Relaxed structures: MgLaAg

In MgLaAg, a fraction x of the La atoms was replaced by Y. Every composition used one cell of 9 atoms with 3 of these sites, and the atoms and the lattice relaxed.

MgLaAg (P-62m), relaxed in r2SCAN (VASP):
{"group": "P-62m", "cell": {"a": 7.854, "c": 4.409}, "sites": [["Ag", "1a", 0, 0, 0], ["Ag", "2d", "1/3", "2/3", 0.5], ["La", "3f", 0, 0.5823, 0], ["Mg", "3g", 0, 0.2341, 0.5]]}

MgLaAg (P-62m), relaxed in PBEsol (VASP):
{"group": "P-62m", "cell": {"a": 7.73, "c": 4.369}, "sites": [["Ag", "1a", 0, 0, 0], ["Ag", "2d", "1/3", "2/3", 0.5], ["La", "3f", 0, 0.5826, 0], ["Mg", "3g", 0, 0.2374, 0.5]]}

MgLaAg (P-62m), relaxed in BEEF-vdW (VASP):
{"group": "P-62m", "cell": {"a": 7.91, "c": 4.482}, "sites": [["Ag", "1a", 0, 0, 0], ["Ag", "2d", "1/3", "2/3", 0.5], ["La", "3f", 0, 0.5834, 0], ["Mg", "3g", 0, 0.2366, 0.5]]}

Mg3La2YAg3 (Amm2), relaxed in PBEsol (VASP):
{"group": "Amm2", "cell": {"a": 4.289, "b": 13.366, "c": 7.645}, "sites": [["Ag", "2a", 0, 0, 0.0062], ["Ag", "4e", 0.5, 0.1609, 0.497], ["La", "4d", 0, 0.208, 0.7912], ["Mg", "2b", 0.5, 0, 0.7566], ["Mg", "4e", 0.5, 0.1179, 0.1229], ["Y", "2a", 0, 0, 0.4151]]}

Mg3La2YAg3 (Amm2), relaxed in BEEF-vdW (VASP):
{"group": "Amm2", "cell": {"a": 4.401, "b": 13.644, "c": 7.802}, "sites": [["Ag", "2a", 0, 0, 0.0079], ["Ag", "4e", 0.5, 0.1597, 0.4959], ["La", "4d", 0, 0.2074, 0.7914], ["Mg", "2b", 0.5, 0, 0.7574], ["Mg", "4e", 0.5, 0.1174, 0.1224], ["Y", "2a", 0, 0, 0.4151]]}

Mg3LaY2Ag3 (Amm2), relaxed in BEEF-vdW (VASP):
{"group": "Amm2", "cell": {"a": 4.05, "b": 13.854, "c": 8.025}, "sites": [["Ag", "2a", 0, 0, 0.004], ["Ag", "4e", 0.5, 0.1724, 0.4972], ["La", "2a", 0, 0, 0.5893], ["Mg", "2b", 0.5, 0, 0.2435], ["Mg", "4e", 0.5, 0.1269, 0.8787], ["Y", "4d", 0, 0.2045, 0.2056]]}

MgYAg (P-62m), relaxed in r2SCAN (VASP):
{"group": "P-62m", "cell": {"a": 7.759, "c": 4.046}, "sites": [["Ag", "1a", 0, 0, 0], ["Ag", "2d", "1/3", "2/3", 0.5], ["Mg", "3g", 0, 0.2463, 0.5], ["Y", "3f", 0, 0.5862, 0]]}

MgYAg (P-62m), relaxed in PBEsol (VASP):
{"group": "P-62m", "cell": {"a": 7.708, "c": 3.974}, "sites": [["Ag", "1a", 0, 0, 0], ["Ag", "2d", "1/3", "2/3", 0.5], ["Mg", "3g", 0, 0.2492, 0.5], ["Y", "3f", 0, 0.588, 0]]}

MgYAg (P-62m), relaxed in BEEF-vdW (VASP):
{"group": "P-62m", "cell": {"a": 7.863, "c": 4.038}, "sites": [["Ag", "1a", 0, 0, 0], ["Ag", "2d", "1/3", "2/3", 0.5], ["Mg", "3g", 0, 0.25, 0.5], ["Y", "3f", 0, 0.5892, 0]]}
